Relaxed structures: VCo8

One point defect at a time was put into VCo8: Co vacancy (next to 11 Co and 1 V); H interstitial. The perfect cell has 27 atoms. Its lattice was held, and the atoms relaxed.

VCo8 (I4/mmm), spin-polarized, relaxed in r2SCAN (doubtful):
{"group": "I4/mmm", "cell": {"a": 7.495, "c": 3.536}, "sites": [["Co", "8h", 0.1686, 0.1686, 0.5], ["Co", "8i", 0, 0.3357, 0], ["V", "2a", 0, 0, 0]]}

VCo8 (I4/mmm), spin-polarized, relaxed in r2SCAN+rVV10 (doubtful):
{"group": "I4/mmm", "cell": {"a": 7.468, "c": 3.522}, "sites": [["Co", "8h", 0.1687, 0.1687, 0.5], ["Co", "8i", 0, 0.3357, 0], ["V", "2a", 0, 0, 0]]}

A neutral Co vacancy (next to 11 Co and 1 V) in VCo8 (I4/mmm), 27-atom cell, spin-polarized, relaxed in r2SCAN (doubtful):
{"group": "Imm2", "cell": {"a": 7.495, "b": 10.608, "c": 7.495}, "sites": [["Co", "2a", 0, 0, 0.334], ["Co", "4c", 0.1645, 0.5, 0.4999], ["Co", "4c", 0.1694, 0.5, 0.8334], ["Co", "4c", 0.1717, 0.5, 0.1707], ["Co", "4d", 0, 0.333, 0.3359], ["Co", "4d", 0, 0.3331, 0.6649], ["Co", "8e", 0.1632, 0.1655, 0.5013], ["Co", "8e", 0.1678, 0.1659, 0.1676], ["Co", "8e", 0.1697, 0.1691, 0.8315], ["V", "2a", 0, 0, 0.9886], ["V", "4d", 0, 0.3345, 0.0009]]}

A neutral Co vacancy (next to 11 Co and 1 V) in VCo8 (I4/mmm), 27-atom cell, spin-polarized, relaxed in PBEsol (doubtful):
{"group": "Imm2", "cell": {"a": 7.379, "b": 10.4, "c": 7.379}, "sites": [["Co", "2a", 0, 0, 0.3326], ["Co", "4c", 0.1652, 0.5, 0.5], ["Co", "4c", 0.17, 0.5, 0.8329], ["Co", "4c", 0.1717, 0.5, 0.1705], ["Co", "4d", 0, 0.3329, 0.6655], ["Co", "4d", 0, 0.333, 0.3361], ["Co", "8e", 0.1631, 0.1648, 0.5011], ["Co", "8e", 0.1683, 0.1657, 0.1677], ["Co", "8e", 0.1699, 0.1687, 0.8315], ["V", "2a", 0, 0, 0.989], ["V", "4d", 0, 0.3339, 0.0013]]}

A neutral Co vacancy (next to 11 Co and 1 V) in VCo8 (I4/mmm), 27-atom cell, spin-polarized, relaxed in r2SCAN+rVV10 (doubtful):
{"group": "Imm2", "cell": {"a": 7.468, "b": 10.567, "c": 7.468}, "sites": [["Co", "2a", 0, 0, 0.3343], ["Co", "4c", 0.1644, 0.5, 0.4999], ["Co", "4c", 0.1694, 0.5, 0.8333], ["Co", "4c", 0.1722, 0.5, 0.1708], ["Co", "4d", 0, 0.333, 0.3359], ["Co", "4d", 0, 0.3332, 0.6649], ["Co", "8e", 0.1631, 0.1653, 0.5014], ["Co", "8e", 0.1678, 0.1658, 0.1676], ["Co", "8e", 0.1696, 0.169, 0.8313], ["V", "2a", 0, 0, 0.988], ["V", "4d", 0, 0.3345, 0.001]]}

A neutral H interstitial in VCo8 (I4/mmm), 27-atom cell, spin-polarized, relaxed in r2SCAN (doubtful):
{"group": "I4/mmm", "cell": {"a": 7.495, "c": 10.608}, "sites": [["Co", "8h", 0.1712, 0.1712, 0.5], ["Co", "8i", 0, 0.3362, 0], ["Co", "16m", 0.1692, 0.1692, 0.1663], ["Co", "16n", 0, 0.336, 0.3328], ["H", "2b", 0, 0, 0.5], ["V", "2a", 0, 0, 0], ["V", "4e", 0, 0, 0.326]]}

A neutral H interstitial in VCo8 (I4/mmm), 27-atom cell, spin-polarized, relaxed in PBEsol (doubtful):
{"group": "I4/mmm", "cell": {"a": 7.379, "c": 10.4}, "sites": [["Co", "8h", 0.1695, 0.1695, 0], ["Co", "8j", 0, 0.336, 0.5], ["Co", "16m", 0.1698, 0.1698, 0.3344], ["Co", "16n", 0, 0.3357, 0.1675], ["H", "2a", 0, 0, 0], ["V", "2b", 0, 0, 0.5], ["V", "4e", 0, 0, 0.1778]]}

A neutral H interstitial in VCo8 (I4/mmm), 27-atom cell, spin-polarized, relaxed in r2SCAN+rVV10 (doubtful):
{"group": "I4/mmm", "cell": {"a": 7.468, "c": 10.567}, "sites": [["Co", "8h", 0.1712, 0.1712, 0.5], ["Co", "8i", 0, 0.3363, 0], ["Co", "16m", 0.1694, 0.1694, 0.1662], ["Co", "16n", 0, 0.336, 0.3328], ["H", "2b", 0, 0, 0.5], ["V", "2a", 0, 0, 0], ["V", "4e", 0, 0, 0.3258]]}
